Crystal record: BaCdTiSe4 (P21/m)

BaCdTiSe4 was derived from BaSrTiSe4 (P21/m) by replacing Sr by Cd.

r2SCAN: meta-GGA DFT (VASP), gave the structure
HSE06: hybrid DFT (VASP), at the r2SCAN geometry
PBEsol: plane-wave DFT (GPAW), relaxed for itself
SevenNet-0: machine-learned potential, relaxed for itself

Computing times, on virtual CPUs of a shared Intel Xeon server
Method | k-points | One run
r2SCAN (VASP) | 4×4×3 | not given
r2SCAN (GPAW) | 4×4×3 | 14 min on 8 CPUs
PBEsol (GPAW) | 4×4×3 | 4 min on 4 CPUs
HSE06 (VASP) | 2×2×2 | not given
SevenNet-0 | n/a | under 1 s on 1 CPU
One run is the wall time to compute the 14-atom cell from scratch, at fixed geometry with those k-points, plus any analysis of its bands, orbitals and charges, which differs between methods.

Method | Band gap (eV) | Formation energy (eV/atom) | Volume per atom (Å³) | Harmonic-mean hole mass (m_e)
r2SCAN | 1.64 | −1.371 | 29.40 | 1.12
HSE06 | 2.28 | n/a | n/a | n/a
PBEsol | 1.19 | −1.120 | 27.54 | 0.89
SevenNet-0 | n/a | −1.214 | 29.74 | n/a

In r2SCAN the gap is indirect; the valence edge is mainly Se p; the conduction edge is mainly Ti d.

At 0 K, SevenNet-0 finds a vibration that is very soft or unstable.

data_BaCdTiSe4
_symmetry_space_group_name_H-M 'P21/m'
_symmetry_Int_Tables_number 11
_cell_length_a 6.413
_cell_length_b 7.553
_cell_length_c 8.774
_cell_angle_alpha 90
_cell_angle_beta 104.41
_cell_angle_gamma 90
loop_
_atom_site_label
_atom_site_fract_x
_atom_site_fract_y
_atom_site_fract_z
Ti1 0.2971 0.25 0.1885
Se1 0.0411 0.25 0.939
Se2 0.1305 0.25 0.4034
Se3 0.5398 0.004 0.2296
Cd1 0.785 0.25 0.128
Ba1 0.2701 0.75 0.4218